Relaxed structures: BiSbSeTe2

In a sheet of BiSbSeTe2, a fraction x of the Sb atoms was replaced by As. Every composition used one cell of 15 atoms with 3 of these sites, and the atoms and the in-plane lattice relaxed.

A sheet of BiSbSeTe2, relaxed in r2SCAN (VASP):
15
Lattice="11.2996 -0.0019 0 -0.8037 4.1872 0 0 0 20.4411" pbc="T T F"
Te 7.992 3.705 6.515
Te 4.838 0.929 6.593
Te 0.891 2.342 6.556
Sb 2.457 0.472 8.296
Bi 9.666 1.855 8.27
Sb 5.646 3.254 8.296
Te 7.244 1.39 10.308
Te 3.239 2.792 10.325
Te 0.017 0.003 10.366
Sb 4.806 0.922 12.405
Bi 0.846 2.333 12.439
Bi 8.056 3.717 12.424
Se 5.539 3.234 13.831
Se 2.544 0.488 13.895
Se 9.69 1.86 13.901

A sheet of BiSbSeTe2, relaxed in PBEsol (GPAW):
15
Lattice="11.1427 -0.0013 0 -0.7923 4.1279 0 0 0 20.4411" pbc="T T F"
Te 7.873 3.651 6.525
Te 4.768 0.915 6.614
Te 0.886 2.31 6.584
Sb 2.418 0.464 8.337
Bi 9.536 1.83 8.286
Sb 5.566 3.208 8.317
Te 7.133 1.369 10.312
Te 3.2 2.754 10.324
Te 0.021 0.004 10.351
Sb 4.747 0.911 12.362
Bi 0.831 2.299 12.425
Bi 7.943 3.665 12.397
Se 5.466 3.189 13.808
Se 2.507 0.481 13.884
Se 9.556 1.834 13.894

A sheet of Bi3Sb2AsSe3Te6, relaxed in r2SCAN (VASP):
15
Lattice="11.2211 0.0027 0 -0.7964 4.1491 0 0 0 20.3916" pbc="T T F"
Te 7.949 3.677 6.498
Te 4.8 0.921 6.568
Te 0.904 2.324 6.58
Sb 2.458 0.472 8.326
Bi 9.575 1.838 8.288
Sb 5.611 3.228 8.283
Te 7.169 1.376 10.296
Te 0.028 0.005 10.387
Te 3.275 2.78 10.396
As 4.715 0.905 12.379
Bi 0.871 2.318 12.406
Bi 7.944 3.676 12.428
Se 5.353 3.178 13.672
Se 2.711 0.52 13.809
Se 9.611 1.845 13.896

A sheet of Bi3Sb2AsSe3Te6, relaxed in PBEsol (GPAW):
15
Lattice="11.0587 0.003 0 -0.7847 4.0885 0 0 0 20.3916" pbc="T T F"
Te 7.825 3.622 6.508
Te 4.716 0.905 6.587
Te 0.884 2.289 6.621
Bi 9.44 1.812 8.314
Sb 5.528 3.181 8.296
Sb 2.414 0.463 8.379
Te 7.028 1.349 10.325
Te 0.023 0.004 10.371
Te 3.237 2.741 10.395
As 4.685 0.899 12.281
Bi 0.864 2.285 12.421
Bi 7.842 3.625 12.406
Se 5.269 3.131 13.617
Se 2.681 0.514 13.788
Se 9.481 1.82 13.903

A sheet of Bi3SbAs2Se3Te6, relaxed in r2SCAN (VASP):
15
Lattice="11.1491 0.0085 0 -0.7891 4.1114 0 0 0 20.3158" pbc="T T F"
Te 7.88 3.644 6.43
Te 4.621 0.887 6.632
Te 1.019 2.327 6.694
Bi 9.521 1.827 8.228
As 2.476 0.475 8.283
Sb 5.541 3.195 8.297
Te 0.055 0.01 10.316
Te 7.127 1.368 10.266
Te 3.191 2.744 10.25
As 4.682 0.899 12.295
Bi 0.867 2.298 12.35
Bi 7.95 3.657 12.363
Se 5.307 3.15 13.586
Se 2.705 0.519 13.762
Se 9.577 1.838 13.877

A sheet of Bi3SbAs2Se3Te6, relaxed in PBEsol (GPAW):
15
Lattice="10.9788 0.0062 0 -0.7779 4.0527 0 0 0 20.3158" pbc="T T F"
Te 7.753 3.589 6.431
Te 4.518 0.867 6.648
Te 1.019 2.297 6.762
Bi 9.381 1.8 8.251
Sb 5.457 3.148 8.27
As 2.411 0.463 8.392
Te 0.077 0.015 10.283
Te 6.985 1.341 10.282
Te 3.148 2.705 10.264
As 4.646 0.892 12.184
Bi 7.823 3.603 12.336
Bi 0.859 2.266 12.375
Se 5.227 3.104 13.525
Se 2.679 0.514 13.745
Se 9.423 1.809 13.881

A sheet of BiAsSeTe2, relaxed in r2SCAN (VASP):
15
Lattice="11.0493 0.0125 0 -0.7805 4.0667 0 0 0 20.2399" pbc="T T F"
Te 7.617 3.57 6.467
Te 1.062 2.312 6.647
Te 4.708 0.904 6.739
Bi 9.397 1.804 8.195
As 2.485 0.477 8.278
As 5.5 3.164 8.254
Te 6.996 1.343 10.119
Te 0.064 0.012 10.236
Te 3.224 2.727 10.215
As 4.65 0.893 12.25
Bi 0.886 2.278 12.283
Bi 7.855 3.616 12.263
Se 5.292 3.124 13.568
Se 2.684 0.515 13.736
Se 9.461 1.816 13.798

A sheet of BiAsSeTe2, relaxed in PBEsol (GPAW):
15
Lattice="10.8924 0.0117 0 -0.7697 4.0102 0 0 0 20.2399" pbc="T T F"
Te 7.488 3.516 6.48
Te 1.055 2.281 6.694
Te 4.633 0.889 6.768
Bi 9.278 1.781 8.195
As 5.407 3.117 8.287
As 2.427 0.466 8.355
Te 6.871 1.319 10.139
Te 0.083 0.016 10.213
Te 3.18 2.689 10.207
As 4.613 0.885 12.149
Bi 7.75 3.566 12.226
Bi 0.868 2.246 12.307
Se 5.215 3.08 13.505
Se 2.661 0.511 13.722
Se 9.33 1.791 13.799
